Relaxed structures: Cd3Zn3S5Se

One point defect at a time was put into Cd3Zn3S5Se: Zn vacancy (site 1 of 3); Zn-on-Cd antisite (next to 4 S); Se interstitial. The perfect cell has 24 atoms. Its lattice was held, and the atoms relaxed.

Cd3Zn3S5Se (P1), relaxed in r2SCAN (VASP):
24
Lattice="-0.0021 -3.9906 6.6436 0.0021 -3.9906 -6.6436 10.3698 1.9953 -0.0033" pbc="T T T"
Zn 10.368 -2.001 -6.553
Cd 2.392 -3.988 -3.397
Cd 9.136 -3.988 -3.402
Cd 5.769 -1.992 -3.387
Se 0.023 -3.988 -2.339
S 6.871 -3.988 -2.341
S 3.489 -1.993 -2.346
Zn 3.463 -5.988 -0.018
Zn 6.897 -3.992 -0.013
Zn 3.463 -1.997 -0.018
Zn 6.897 -0.001 -0.013
Zn 10.366 -2.001 0.091
S 5.76 -5.987 0.714
S 2.325 -3.992 0.711
S 9.188 -3.995 0.718
S 5.76 -1.996 0.714
S 2.325 -0.002 0.711
S 9.188 -0.004 0.718
Cd 2.39 -3.988 3.246
Cd 9.134 -3.988 3.241
Cd 5.767 -1.992 3.257
Se 0.021 -3.988 4.305
S 6.869 -3.988 4.302
S 3.487 -1.993 4.298

A neutral Zn vacancy (site 1 of 3) in Cd3Zn3S5Se (P1), 24-atom cell, spin-polarized, relaxed in r2SCAN (VASP):
23
Lattice="-0.0021 -3.9906 6.6436 0.0021 -3.9906 -6.6436 10.3698 1.9953 -0.0033" pbc="T T T"
Cd 2.422 -3.985 -3.496
Cd 9.194 -4.119 -3.398
Cd 5.769 -1.987 -3.425
Se 0.024 -3.986 -2.435
S 6.882 -3.989 -2.373
S 3.475 -1.989 -2.375
Zn 3.505 -6 -0.015
Zn 0.051 -3.984 0.009
Zn 6.9 -3.952 -0.03
Zn 3.445 -1.99 -0.024
Zn 6.886 -0.059 -0.012
S 5.814 -5.977 0.678
S 2.324 -3.998 0.731
S 9.102 -3.766 0.747
S 5.713 -2.02 0.705
S 9.1 -0.214 0.747
S 2.49 0.008 0.674
Cd 9.195 -3.852 3.247
Cd 2.234 -3.99 3.301
Cd 5.743 -2.009 3.255
S 6.891 -3.997 4.288
S 3.453 -1.994 4.281
Se 10.362 -1.989 4.667

A neutral Zn vacancy (site 1 of 3) in Cd3Zn3S5Se (P1), 24-atom cell, spin-polarized, relaxed in PBEsol (GPAW) (doubtful):
23
Lattice="-0.0017 -3.9588 6.5812 0.0017 -3.9588 -6.5812 10.2818 1.9794 -0.0027" pbc="T T T"
Cd 9.117 -4.099 -3.423
Cd 2.381 -3.955 -3.44
Cd 5.72 -1.973 -3.389
S 6.834 -3.958 -2.358
Se 10.279 -1.98 -2.384
S 3.439 -1.971 -2.347
Zn 3.457 -5.951 0.015
Zn 6.887 -3.925 -0.01
Zn 3.421 -1.965 0.004
Zn 6.866 -0.036 0.007
Zn 10.232 -1.974 0.077
S 5.753 -5.923 0.678
S 2.282 -3.96 0.72
S 9.091 -3.892 0.695
S 5.695 -1.996 0.704
S 9.078 -0.065 0.698
S 2.431 0.006 0.687
Cd 9.117 -3.823 3.157
Cd 5.694 -1.99 3.227
Cd 2.215 -3.961 3.252
S 6.843 -3.963 4.236
S 3.417 -1.986 4.245
Se 10.265 -1.981 4.604

A neutral Zn-on-Cd antisite (next to 4 S) in Cd3Zn3S5Se (P1), 24-atom cell, relaxed in r2SCAN (VASP):
24
Lattice="-0.0021 -3.9906 6.6436 0.0021 -3.9906 -6.6436 10.3698 1.9953 -0.0033" pbc="T T T"
Zn 10.368 -2.006 -6.576
Cd 2.44 -3.991 -3.41
Cd 9.101 -3.958 -3.397
Zn 5.767 -1.995 -3.321
Se 0.055 -3.975 -2.36
S 6.794 -3.885 -2.383
S 3.622 -1.99 -2.426
Zn 3.491 -1.999 -0.07
Zn 3.497 -5.982 0.037
Zn 6.878 -3.992 -0.013
Zn 6.88 0 -0.007
Zn 10.368 -2 0.079
S 2.332 -3.975 0.705
S 9.181 -3.996 0.695
S 5.758 -1.996 0.728
S 2.331 -0.016 0.689
S 9.179 -0.002 0.706
S 5.78 -5.985 0.881
Cd 9.077 -4.014 3.231
Cd 2.4 -3.988 3.256
Cd 5.775 -1.996 3.279
S 6.787 -4.095 4.267
S 3.498 -1.998 4.341
Se 10.361 -2.003 4.265

A neutral Zn-on-Cd antisite (next to 4 S) in Cd3Zn3S5Se (P1), 24-atom cell, relaxed in PBEsol (GPAW) (doubtful: it relaxed to a cell whose proportions differ from the given one's by over 8%):
24
Lattice="-0.0017 -3.9588 6.5812 0.0017 -3.9588 -6.5812 10.2818 1.9794 -0.0027" pbc="T T T"
Zn 10.282 -1.982 -6.507
Cd 2.421 -3.962 -3.375
Cd 9.023 -3.932 -3.367
Zn 5.72 -1.978 -3.297
S 6.739 -3.86 -2.367
S 3.585 -1.977 -2.407
Se 0.054 -3.946 -2.344
Zn 3.459 -1.983 -0.062
Zn 3.466 -5.936 0.042
Zn 6.816 -3.961 -0.011
Zn 6.817 0.003 -0.005
Zn 0.001 -3.956 0.087
S 9.102 -3.96 0.693
S 2.314 -3.944 0.704
S 5.709 -1.98 0.725
S 2.313 -0.016 0.69
S 9.1 0.002 0.703
S 5.73 -5.937 0.87
Cd 2.382 -3.96 3.225
Cd 9.002 -3.982 3.2
Cd 5.726 -1.98 3.247
S 6.732 -4.057 4.22
Se 10.276 -1.988 4.221
S 3.468 -1.985 4.292

A neutral Se interstitial in Cd3Zn3S5Se (P1), 24-atom cell, relaxed in r2SCAN (VASP):
25
Lattice="-0.0021 -3.9906 6.6436 0.0021 -3.9906 -6.6436 10.3698 1.9953 -0.0033" pbc="T T T"
Cd 2.418 -3.973 -3.468
Cd 9.198 -3.844 -3.414
Cd 5.82 -1.953 -3.395
S 6.929 -3.957 -2.354
S 3.539 -2.024 -2.381
Se 0.097 -3.887 -2.321
Zn 3.505 -6.05 -0.077
Zn 6.755 -3.975 -0.067
Zn 3.748 -2.029 -0.078
Zn 0.311 -3.761 0.049
Zn 0.4 -0.161 -0.009
Zn 6.963 0.075 0.133
S 5.69 -6.007 0.739
S 2.612 -3.949 0.668
S 2.628 -0.147 0.675
S 9.353 0.043 0.707
S 5.914 -1.955 0.78
Se 0.095 -5.937 1.064
S 8.385 -4.674 1.349
Cd 2.453 -4.042 3.181
Cd 5.747 -1.953 3.298
Cd 8.981 -3.857 3.746
Se 0.096 -3.861 4.279
S 3.446 -1.995 4.262
S 6.66 -3.945 4.508

A neutral Se interstitial in Cd3Zn3S5Se (P1), 24-atom cell, relaxed in PBEsol (GPAW) (doubtful: it relaxed to a cell whose proportions differ from the given one's by over 8%):
25
Lattice="-0.0017 -3.9588 6.5812 0.0017 -3.9588 -6.5812 10.2818 1.9794 -0.0027" pbc="T T T"
Cd 2.388 -3.945 -3.443
Cd 9.12 -3.793 -3.377
Cd 5.766 -1.948 -3.367
S 3.506 -2.019 -2.365
S 6.87 -3.926 -2.336
Se 0.086 -3.825 -2.311
Zn 3.478 -6.009 -0.072
Zn 6.711 -3.935 -0.055
Zn 3.73 -2.018 -0.075
Zn 0.306 -3.732 0.05
Zn 0.382 -0.146 -0.021
Zn 6.932 0.074 0.139
S 5.66 -5.955 0.733
S 2.595 -3.928 0.666
S 2.604 -0.152 0.667
S 9.277 0.05 0.708
S 5.878 -1.934 0.787
Se 0.137 -5.884 1.085
S 8.328 -4.681 1.341
Cd 2.435 -4.022 3.151
Cd 5.687 -1.93 3.275
Cd 8.863 -3.808 3.697
Se 0.086 -3.83 4.212
S 3.4 -1.983 4.214
S 6.57 -3.918 4.465
